Relaxed structures: Ti5WCo4

Films of Ti5WCo4 were cut with (110) or (101) faces. Each has the bulk's composition, and bare surfaces. Indices refer to the conventional cell of the ordered crystal (P4/mmm). On the cubic axes of the simpler crystal in which Co and W aren't told apart, (110) is of the type {110} and (101) is of the type {510}. The in-plane lattice was held at the bulk's, and all atoms relaxed.

The (101) surface of Ti5WCo4 (P4/mmm), 11.8 Å film, relaxed in r2SCAN:
40
Lattice="15.0247 0 0 0 3.0296 0 0 0 24.2321" pbc="T T F"
Ti 8.616 0 6.516
Co 0.952 1.515 6.897
Ti 11.435 0 7.311
Co 3.786 1.515 7.347
W 6.835 1.515 7.503
Ti 14.366 0 7.698
Co 9.839 1.515 8.208
Ti 2.197 0 8.268
Ti 5.053 0 8.757
Co 12.581 1.515 8.896
Ti 8.13 0 9.456
Co 0.399 1.515 9.482
Co 3.237 1.515 10.035
Ti 10.931 0 10.125
Ti 13.762 0 10.64
W 6.318 1.515 10.6
Ti 1.587 0 11.195
Co 9.318 1.515 11.305
Ti 4.459 0 11.767
Co 12.093 1.515 11.877
Co 14.89 1.515 12.356
Ti 7.5 0 12.465
Co 2.641 1.515 12.927
Ti 10.372 0 13.037
Ti 13.221 0 13.592
W 5.64 1.515 13.633
Ti 1.027 0 14.108
Co 8.722 1.515 14.197
Co 11.56 1.515 14.75
Ti 3.828 0 14.776
Co 14.402 1.515 15.336
Ti 6.906 0 15.475
Ti 9.761 0 15.965
Co 2.12 1.515 16.024
Ti 12.618 0 16.534
W 5.124 1.515 16.73
Ti 0.523 0 16.921
Co 8.173 1.515 16.885
Co 11.006 1.515 17.335
Ti 3.342 0 17.716

The (101) surface of Ti5WCo4 (P4/mmm), 11.8 Å film, relaxed in PBEsol:
40
Lattice="14.907 0 0 0 3.0117 0 0 0 24.2321" pbc="T T F"
Ti 8.538 0 6.55
Co 0.971 1.506 6.903
Ti 11.347 0 7.317
Co 3.778 1.506 7.357
W 6.758 1.506 7.533
Ti 14.264 0 7.725
Co 9.743 1.506 8.227
Ti 2.185 0 8.296
Ti 5.004 0 8.794
Co 12.498 1.506 8.877
Ti 8.073 0 9.466
Co 0.405 1.506 9.489
Ti 10.859 0 10.121
Co 3.216 1.506 10.054
Ti 13.658 0 10.646
W 6.27 1.506 10.61
Ti 1.572 0 11.213
Co 9.242 1.506 11.288
Ti 4.417 0 11.777
Co 11.998 1.506 11.87
Co 14.774 1.506 12.362
Ti 7.448 0 12.456
Co 2.623 1.506 12.944
Ti 10.293 0 13.019
Ti 13.113 0 13.586
W 5.595 1.506 13.623
Ti 1.006 0 14.111
Co 8.649 1.506 14.178
Co 11.459 1.506 14.743
Ti 3.792 0 14.766
Ti 6.86 0 15.438
Co 14.274 1.506 15.355
Ti 9.679 0 15.936
Co 2.122 1.506 16.005
Ti 12.508 0 16.508
W 5.107 1.506 16.699
Ti 0.518 0 16.915
Co 8.086 1.506 16.875
Co 10.894 1.506 17.329
Ti 3.326 0 17.682

The (101) surface of Ti5WCo4 (P4/mmm), 11.8 Å film, relaxed in r2SCAN+rVV10:
40
Lattice="14.9894 0 0 0 3.0206 0 0 0 24.2321" pbc="T T F"
Ti 8.603 0 6.53
Co 0.951 1.51 6.905
Ti 11.412 0 7.312
Co 3.781 1.51 7.352
W 6.814 1.51 7.512
Ti 14.326 0 7.707
Co 9.815 1.51 8.23
Ti 2.19 0 8.277
Ti 5.038 0 8.768
Co 12.556 1.51 8.91
Ti 8.111 0 9.463
Co 0.401 1.51 9.49
Co 3.23 1.51 10.041
Ti 10.907 0 10.128
Ti 13.731 0 10.644
W 6.301 1.51 10.604
Ti 1.583 0 11.199
Co 9.292 1.51 11.303
Ti 4.446 0 11.77
Co 12.064 1.51 11.875
Co 14.856 1.51 12.357
Ti 7.485 0 12.462
Co 2.638 1.51 12.93
Ti 10.347 0 13.033
Ti 13.189 0 13.588
W 5.629 1.51 13.629
Ti 1.024 0 14.104
Co 8.701 1.51 14.191
Co 11.53 1.51 14.742
Ti 3.819 0 14.769
Co 14.364 1.51 15.322
Ti 6.892 0 15.464
Ti 9.74 0 15.955
Co 2.115 1.51 16.002
Ti 12.594 0 16.526
W 5.116 1.51 16.72
Ti 0.519 0 16.92
Co 8.149 1.51 16.88
Co 10.979 1.51 17.327
Ti 3.327 0 17.703
